Computed properties of Hf5Al3 (I4/mcm)

This crystal was modelled from Zr5Al3 (I4/mcm) by replacing Zr by Hf.

We optimised the atoms and lattice with plane-wave r2SCAN in VASP, keeping the symmetry. We then ran LDA (GPAW) on the result. For comparison we relaxed it with the machine-learned potential PET-OMat-S.

Computing times, on virtual CPUs of a shared Intel Xeon server
Method | k-points | One run
r2SCAN (VASP) | 6×6×6 | not given
r2SCAN (GPAW) | 6×6×6 | 10 min on 8 CPUs
LDA (GPAW) | 6×6×6 | 4.5 min on 6 CPUs
SCAN (VASP) | 6×6×6 | not given
PET-OMat-S | n/a | under 1 s on 1 CPU
One run is the wall time to compute the 16-atom cell from scratch, at fixed geometry with those k-points, plus any analysis of its bands, orbitals and charges, which differs between methods.

The density of states is a broadened average over interpolated bands, and can be 20% or more from the value at the Fermi level itself.

Tetragonal, I4/mcm (No. 140), with a = 10.829 Å, c = 5.381 Å
Al 4a (0, 0, 1/4), 8h (0.3360, 0.1640, 0)
Hf 4b (0, 1/2, 1/4), 16k (0.0778, 0.2195, 0)

Property | r2SCAN | PET-OMat-S | LDA
Formation energy (eV/atom) | −0.327 | −0.290 | n/a
Volume per atom (Å³) | 19.72 | 20.03 | n/a
Bulk modulus (GPa) | n/a | 113 | n/a
Density of states within 0.4 eV of E_F (states/eV per atom) | 0.94 | n/a | 1.02

It has no band gap in r2SCAN, and the states at the Fermi level are mainly Hf d.

At 0 K, PET-OMat-S finds no imaginary vibration at the zone centre.